Crystal record: HfTiRh6In4 (Amm2)

This crystal was derived from TiRh3In2 (Cmmm) by replacing 50% of the Ti by Hf in an ordered pattern.

How was it computed?
The geometry is from r2SCAN (VASP, 450 eV cutoff) under symmetry constraints. Values from PBEsol (VASP) and the machine-learned potential MACE-MPA-0 follow a separate relaxation.

Computing times, on virtual CPUs of a shared Intel Xeon server
Method | k-points | One run
r2SCAN (VASP) | 9×9×5 | 4.5 min on 16 CPUs
PBEsol (VASP) | 9×9×5 | 3.1 min on 6 CPUs
r2SCAN+rVV10 (VASP) | 9×9×5 | 8 min on 8 CPUs
TM (VASP) | 9×9×5 | 4.7 min on 16 CPUs
MACE-MPA-0 | n/a | under 1 s on 1 CPU
One run is the wall time to compute the 12-atom cell from scratch, at fixed geometry with those k-points, plus any analysis of its bands, orbitals and charges, which differs between methods.

Optical values are for the mean permittivity over polarisations, from direct transitions, broadened by 0.1 eV or more, and lack excitons, local fields and phonons. They have a k-mesh of their own (12×12×8), which can leave them a few per cent off. Free electrons have Gaussian fillings of 0.2 eV here, and an assumed damping of 0.1 eV. In tests on known metals, the reflectance of orange or red light was typically 5 points off, but up to 30 in coloured ones such as copper and gold. In tests on known crystals, the index and extinction at 193 nm were typically 0.1 off, and at times 0.6.

Where are the atoms?
The crystal is orthorhombic, Amm2 (No. 38), with a = 6.803 Å, b = 4.384 Å, c = 13.151 Å. Its sites are Hf 2a (0, 0, 0.1634); Ti 2a (0, 0, 0.8390); Rh 4c (0.248, 0, 0.9973), 4c (0.230, 0, 0.3307), 4c (0.235, 0, 0.6714); In 2a (0, 0, 0.4992), 2b (1/2, 0, 1/2), 2b (1/2, 0, 0.1690), 2b (1/2, 0, 0.8308).

What is known of its stability?
At 0 K, MACE-MPA-0 finds no imaginary vibration in a supercell of 24 atoms. Its r2SCAN energy of mixing from TiRh3In2 and HfRh3In2 in the Cmmm structure is +4 meV/atom.

What does the calculation predict?
Property | Method and value
Formation energy (eV/atom) | r2SCAN gives −0.705, PBEsol gives −0.626, MACE-MPA-0 gives −0.629
Volume per atom (Å³) | r2SCAN gives 16.34, PBEsol gives 16.04, MACE-MPA-0 gives 16.75
Reflectance at 589 nm (%) | r2SCAN gives 47.8, PBEsol gives 49.9
Refractive index at 589 nm | r2SCAN gives 3.74, PBEsol gives 3.88
Extinction coefficient at 193 nm | r2SCAN gives 2.09, PBEsol gives 2.22

It has no band gap in r2SCAN, and the states at the Fermi level are mainly Rh d.